Crystal record: CdAgCu (I4mm)

CdAgCu was derived from AuAgCu (Imm2) by replacing Au by Cd.

How was it computed?
The geometry is from r2SCAN (500 eV cutoff) under symmetry constraints. Values from the hybrid HSE06 follow a separate relaxation.

Computing times, on virtual CPUs of a shared AMD EPYC server
Method | k-points | One run
r2SCAN | 14×14×14 | 2.9 min on 1 CPU
r2SCAN+D3(BJ)-ATM | 14×14×14 | 57 s on 1 CPU
HSE06 | 11×11×11 | 45 s on 8 CPUs
One run is the wall time to compute the 3-atom cell from scratch, at fixed geometry with those k-points, plus any analysis of its bands, orbitals and charges, which differs between methods.

The cell's proportions changed by 31% as it relaxed. The plasma energy is the unscreened one, from the bands' slopes on the Fermi surface, which was sampled on a fine grid of its own, and not on the k-mesh. It is not the plasmon's energy, which is shifted by transitions between bands. Among metals that have been measured, Drude fits to optical data mostly come within 10% of such values for simple and noble metals. They are up to about 40% lower for transition metals and their compounds, and lower still for strongly correlated ones. The mean over directions is a root mean square. The resistivity is only the part that phonons cause in a perfect, ordered crystal, by the Boltzmann equation with harmonic phonons and no thermal expansion. In tests, half of 74 compounds measured 1.1 to 2 times r2SCAN's value, or 1.2 to 2.1 times PBEsol's, in part from their defects. A quarter measured more, carbides often several times as much, and a few about a third less than was computed. The mean over directions is the inverse of the mean conductivity, and is near a polycrystal's value. HSE06 tends to make a metal's bands too wide and its moments too large, so a GGA is often nearer to measurement.

Where are the atoms?
The crystal is tetragonal (I4mm). Its primitive cell in JSON:
{"lattice_angstrom": [[-3.171, 0.0, 0.0], [0.0, 3.1711, 0.0], [1.5855, -1.5856, -4.8404]], "species": ["Cu", "Ag", "Cd"], "fractional": [[0.0066, 0.0066, 0.0132], [0.6568, 0.6568, 0.3136], [0.3463, 0.3463, 0.6925]]}

What is known of its stability?
At 0 K, r2SCAN finds no imaginary vibration in a supercell of 375 atoms. In r2SCAN it is unstable against its elements.

What does the calculation predict?
Property | Method and value
Formation energy (eV/atom) | r2SCAN gives 0.041, HSE06 gives −0.009
Volume per atom (Å³) | r2SCAN gives 16.22, HSE06 gives 16.74
Resistivity from phonons at 300 K (mean over directions), in μΩ cm | r2SCAN gives 4.60
Drude plasma energy (mean over directions), in eV | r2SCAN gives 8.95

It has no band gap in r2SCAN. It has none in HSE06 either. The machine-learned potential SevenNet-l3i5 has no result, as it relaxes the crystal to another structure.